Orthorhombic Al7N3As3Sb from first principles

This crystal was derived from In7N3As3Sb (Imm2; itself made from InAs by substitution) by replacing In by Al.

How was it computed?
VASP relaxed the cell in r2SCAN, with PBE PAW potentials (N, Al, As, Sb), a 520 eV cutoff, Gaussian smearing of 0.1 eV. A copy was also relaxed with PBEsol (VASP) and the machine-learned potential PET-OMAD-S.

Computing times, on virtual CPUs of a shared Intel Xeon server
Method | k-points | One run
r2SCAN (VASP) | 8×8×8 | 3.3 min on 6 CPUs
PBEsol (VASP) | 8×8×8 | 1.9 min on 4 CPUs
HSE06 (VASP) | 5×5×5 | 40 min on 16 CPUs
PET-OMAD-S | n/a | under 1 s on 1 CPU
One run is the wall time to compute the 14-atom cell from scratch, at fixed geometry with those k-points, plus any analysis of its bands, orbitals and charges, which differs between methods.

The density of states is a broadened average over interpolated bands, and can be 20% or more from the value at the Fermi level itself.

Where are the atoms?
The crystal is orthorhombic (Imm2). Its primitive cell in POSCAR format:
Al7N3As3Sb
1.0
0 -3.6408 0
-3.6637 0 0
1.8318 -1.8204 -17.921
N As Al Sb
3 3 7 1
Direct
0.986 0.014 0.0279
0.4436 0.5564 0.1128
0.1371 0.8629 0.7259
0.8755 0.1245 0.249
0.2903 0.7097 0.4194
0.7051 0.2949 0.5899
0.9647 0.5353 0.0706
0.4183 0.0817 0.1635
0.833 0.667 0.334
0.2476 0.2524 0.5048
0.6619 0.8381 0.6762
0.115 0.385 0.7701
0.5103 0.9897 0.9793
0.5617 0.4383 0.8766

What does the calculation predict?
Formation energy (eV/atom): r2SCAN gives −0.622, PBEsol gives −0.501, PET-OMAD-S gives −0.509
Volume per atom (Å³): r2SCAN gives 17.07, PBEsol gives 17.08, PET-OMAD-S gives 17.04
Bulk modulus (GPa): PET-OMAD-S gives 103
Density of states within 0.4 eV of E_F (states/eV per atom): r2SCAN gives 0.11, PBEsol gives 0.13

It has no band gap in r2SCAN.

What is known of its stability?
At 0 K, PET-OMAD-S finds no imaginary vibration in a supercell of 56 atoms.